Crystal record: MgBeHg4Se6 (P3m1)

This crystal was built from MgBeZn4Se6 (P3m1; itself made from ZnSe by substitution) by replacing Zn by Hg.

We optimised the atoms and lattice with plane-wave r2SCAN in VASP, keeping the symmetry. We then ran the hybrid HSE06 (VASP) on the result. For comparison we relaxed it with PBEsol (ABINIT).

Computing times, on virtual CPUs of a shared Intel Xeon server
Method | k-points | One run
r2SCAN (VASP) | 9×9×2 | not given
r2SCAN (GPAW) | 9×9×2 | 3.2 min on 8 CPUs
PBEsol (ABINIT) | 9×9×2 | not given
SCAN+rVV10 (VASP) | 9×9×2 | not given
PBE0-1/3 (VASP) | 5×5×1 | not given
HSE06 (VASP) | 5×5×1 | not given
One run is the wall time to compute the 12-atom cell from scratch, at fixed geometry with those k-points, plus any analysis of its bands, orbitals and charges, which differs between methods.

A machine-learned potential finds that this structure, once disturbed, distorts and gains at least 22 meV per atom. Spin-orbit coupling is left out of the properties listed below, though the crystal holds Hg.

data_MgBeHg4Se6
_symmetry_space_group_name_H-M 'P3m1'
_symmetry_Int_Tables_number 156
_cell_length_a 4.226
_cell_length_b 4.226
_cell_length_c 20.934
_cell_angle_alpha 90
_cell_angle_beta 90
_cell_angle_gamma 120
loop_
_atom_site_label
_atom_site_fract_x
_atom_site_fract_y
_atom_site_fract_z
Be1 0 0 0.0017
Mg1 0.3333 0.6667 0.1535
Hg1 0.6667 0.3333 0.3193
Hg2 0 0 0.4959
Hg3 0.3333 0.6667 0.6723
Hg4 0.6667 0.3333 0.8485
Se1 0.3333 0.6667 0.0306
Se2 0.6667 0.3333 0.1926
Se3 0 0 0.3698
Se4 0.3333 0.6667 0.5461
Se5 0.6667 0.3333 0.7224
Se6 0 0 0.8973

At 0 K, the machine-learned potential SevenNet-0 finds a vibration that is very soft or unstable.

Band gap (eV): r2SCAN gives 0.00, HSE06 gives 0.42, PBEsol gives 0.00
Formation energy (eV/atom): r2SCAN gives −0.486, PBEsol gives −0.397
Volume per atom (Å³): r2SCAN gives 26.98, PBEsol gives 26.47

It has no band gap in r2SCAN. PBE0-1/3 typically makes a semiconductor's gap 1.1 eV too wide. The hybrid PBE0-1/3 in the program VASP disagrees on the band gap, giving 1.51 eV.